Orthorhombic FeCoB2 from first principles

This crystal was modelled from FeNiB2 (Amm2; itself made from FeB by substitution) by replacing Ni by Co.

PBE: plane-wave DFT (VASP), gave the structure
SevenNet-0: machine-learned potential, relaxed for itself
r2SCAN: meta-GGA DFT (VASP), at the PBE geometry

Computing times, on virtual CPUs of a shared server
Method | k-points | One run
PBE (VASP) | 13×14×14 | 3.6 min on 2 CPUs
r2SCAN (VASP) | 13×14×14 | 9.4 min on 6 CPUs
SevenNet-0 | n/a | under 1 s on 1 CPU
One run is the wall time to compute the 4-atom cell from scratch, at fixed geometry with those k-points, plus any analysis of its bands, orbitals and charges, which differs between methods.

The density of states is a broadened average over interpolated bands, and can be 20% or more from the value at the Fermi level itself. The Fermi velocity is from interpolated bands, which at times puts it 10 to 20% too low. Bulk FeCoB2 was computed with parallel spins. At its relaxed geometry under PBE, the lower of two antiparallel starts ends within 15 meV per magnetic atom, so the true order is left open.

Property | PBE | SevenNet-0 | r2SCAN
Formation energy (eV/atom) | −0.369 | −0.414 | n/a
Spin moment per atom (μB) | 0.20 | n/a | 0.27
Volume per atom (Å³) | 7.87 | 7.86 | n/a
Bulk modulus (GPa) | n/a | 276 | n/a
Density of states at E_F (states/eV per atom) | 0.63 | n/a | 0.55
Mean Fermi velocity (10⁵ m/s) | 2.1 | n/a | 2.2

It has no band gap in PBE, and the states at the Fermi level are mainly Fe d and Co d.

A sample of this composition has been made, with a cell that fits Pnma (Abeysinghe et al., 2023).

At 0 K, SevenNet-0 finds no imaginary vibration in a supercell of 64 atoms.

The crystal is orthorhombic (Amm2). Its primitive cell in POSCAR format:
FeCoB2
1.0
3.0036 0 0
0 1.4337 3.6549
0 -1.4337 3.6549
B Fe Co
2 1 1
Direct
0.5 0.4269 0.4269
0 0.5715 0.5715
0.5 0.14 0.14
0 0.8616 0.8616